Relaxed structures: Mn2PtCu

In Mn2PtCu, a fraction x of the Cu atoms was replaced by Ag. Every composition used one cell of 8 atoms with 2 of these sites, and the atoms and the lattice relaxed.

Mn2PtCu (F222), spin-polarized, not the ground state, relaxed in r2SCAN (our DFT code):
{"group": "F222", "cell": {"a": 5.384, "b": 5.384, "c": 7.824}, "sites": [["Cu", "4c", 0.25, 0.25, 0.25], ["Mn", "4a", 0, 0, 0], ["Mn", "4d", 0.25, 0.25, 0.75], ["Pt", "4b", 0, 0, 0.5]]}

Mn2PtCu (F222), spin-polarized, not the ground state, relaxed in PBEsol (our DFT code):
{"group": "F222", "cell": {"a": 5.305, "b": 5.309, "c": 7.564}, "sites": [["Cu", "4c", 0.25, 0.25, 0.25], ["Mn", "4a", 0, 0, 0], ["Mn", "4d", 0.25, 0.25, 0.75], ["Pt", "4b", 0, 0, 0.5]]}

Mn2PtCu (F222), spin-polarized, not the ground state, relaxed in SOGGA11 (VASP):
{"group": "F222", "cell": {"a": 5.443, "b": 5.451, "c": 7.835}, "sites": [["Cu", "4c", 0.25, 0.25, 0.25], ["Mn", "4a", 0, 0, 0], ["Mn", "4d", 0.25, 0.25, 0.75], ["Pt", "4b", 0, 0, 0.5]]}

Mn2PtCu (started in F222), spin-polarized, not the ground state, relaxed in r2SCAN+rVV10 (our DFT code):
{"group": "I-4m2", "cell": {"a": 3.794, "c": 7.77}, "sites": [["Cu", "2d", 0, 0.5, 0.75], ["Mn", "2a", 0, 0, 0], ["Mn", "2c", 0, 0.5, 0.25], ["Pt", "2b", 0, 0, 0.5]]}

Mn2PtCu (F222), spin-polarized, not the ground state, relaxed in HSE06 (our DFT code):
{"group": "F222", "cell": {"a": 5.41, "b": 5.416, "c": 8.168}, "sites": [["Cu", "4d", 0.25, 0.25, 0.75], ["Mn", "4a", 0, 0, 0], ["Mn", "4c", 0.25, 0.25, 0.25], ["Pt", "4b", 0, 0, 0.5]]}

Mn2PtCu (F222), spin-polarized, not the ground state, relaxed in HISS (our DFT code):
{"group": "F222", "cell": {"a": 5.413, "b": 5.415, "c": 8.257}, "sites": [["Cu", "4d", 0.25, 0.25, 0.75], ["Mn", "4a", 0, 0, 0], ["Mn", "4c", 0.25, 0.25, 0.25], ["Pt", "4b", 0, 0, 0.5]]}

Mn4Pt2CuAg (C222), spin-polarized, not the ground state, relaxed in PBEsol (our DFT code):
{"group": "C222", "cell": {"a": 5.369, "b": 7.777, "c": 5.395}, "sites": [["Ag", "2b", 0, 0.5, 0], ["Cu", "2d", 0, 0, 0.5], ["Mn", "2a", 0, 0, 0], ["Mn", "2c", 0, 0.5, 0.5], ["Mn", "4k", 0.25, 0.25, 0.7471], ["Pt", "4k", 0.25, 0.25, 0.2614]]}

Mn4Pt2CuAg (C222), spin-polarized, not the ground state, relaxed in SOGGA11 (VASP):
{"group": "C222", "cell": {"a": 5.516, "b": 8.007, "c": 5.539}, "sites": [["Ag", "2b", 0, 0.5, 0], ["Cu", "2d", 0, 0, 0.5], ["Mn", "2a", 0, 0, 0], ["Mn", "2c", 0, 0.5, 0.5], ["Mn", "4k", 0.25, 0.25, 0.7469], ["Pt", "4k", 0.25, 0.25, 0.261]]}

Mn4Pt2CuAg (C222), spin-polarized, not the ground state, relaxed in r2SCAN+rVV10 (our DFT code):
{"group": "C222", "cell": {"a": 5.42, "b": 8.01, "c": 5.435}, "sites": [["Ag", "2b", 0, 0.5, 0], ["Cu", "2d", 0, 0, 0.5], ["Mn", "2a", 0, 0, 0], ["Mn", "2c", 0, 0.5, 0.5], ["Mn", "4k", 0.25, 0.25, 0.749], ["Pt", "4k", 0.25, 0.25, 0.2623]]}

Mn4Pt2CuAg (C222), spin-polarized, not the ground state, relaxed in HSE06 (our DFT code):
{"group": "C222", "cell": {"a": 5.466, "b": 8.368, "c": 5.481}, "sites": [["Ag", "2b", 0, 0.5, 0], ["Cu", "2d", 0, 0, 0.5], ["Mn", "2a", 0, 0, 0], ["Mn", "2c", 0, 0.5, 0.5], ["Mn", "4k", 0.25, 0.25, 0.757], ["Pt", "4k", 0.25, 0.25, 0.268]]}

Mn4Pt2CuAg (C222), spin-polarized, not the ground state, relaxed in HISS (our DFT code):
{"group": "C222", "cell": {"a": 5.47, "b": 8.433, "c": 5.491}, "sites": [["Ag", "2b", 0, 0.5, 0], ["Cu", "2d", 0, 0, 0.5], ["Mn", "2a", 0, 0, 0], ["Mn", "2c", 0, 0.5, 0.5], ["Mn", "4k", 0.25, 0.25, 0.7571], ["Pt", "4k", 0.25, 0.25, 0.2679]]}

Mn2PtAg (F222), spin-polarized, relaxed in r2SCAN (our DFT code):
{"group": "F222", "cell": {"a": 5.493, "b": 5.496, "c": 8.329}, "sites": [["Ag", "4d", 0.25, 0.25, 0.75], ["Mn", "4a", 0, 0, 0], ["Mn", "4c", 0.25, 0.25, 0.25], ["Pt", "4b", 0, 0, 0.5]]}

Mn2PtAg (F222), spin-polarized, relaxed in PBEsol (our DFT code):
{"group": "F222", "cell": {"a": 5.431, "b": 5.439, "c": 8.009}, "sites": [["Ag", "4c", 0.25, 0.25, 0.25], ["Mn", "4a", 0, 0, 0], ["Mn", "4d", 0.25, 0.25, 0.75], ["Pt", "4b", 0, 0, 0.5]]}

Mn2PtAg (F222), spin-polarized, relaxed in SOGGA11 (VASP):
{"group": "F222", "cell": {"a": 5.575, "b": 5.58, "c": 8.249}, "sites": [["Ag", "4d", 0.25, 0.25, 0.75], ["Mn", "4a", 0, 0, 0], ["Mn", "4c", 0.25, 0.25, 0.25], ["Pt", "4b", 0, 0, 0.5]]}

Mn2PtAg (started in F222), spin-polarized, relaxed in HISS (our DFT code):
{"group": "I-4m2", "cell": {"a": 3.922, "c": 8.592}, "sites": [["Ag", "2d", 0, 0.5, 0.75], ["Mn", "2a", 0, 0, 0], ["Mn", "2c", 0, 0.5, 0.25], ["Pt", "2b", 0, 0, 0.5]]}
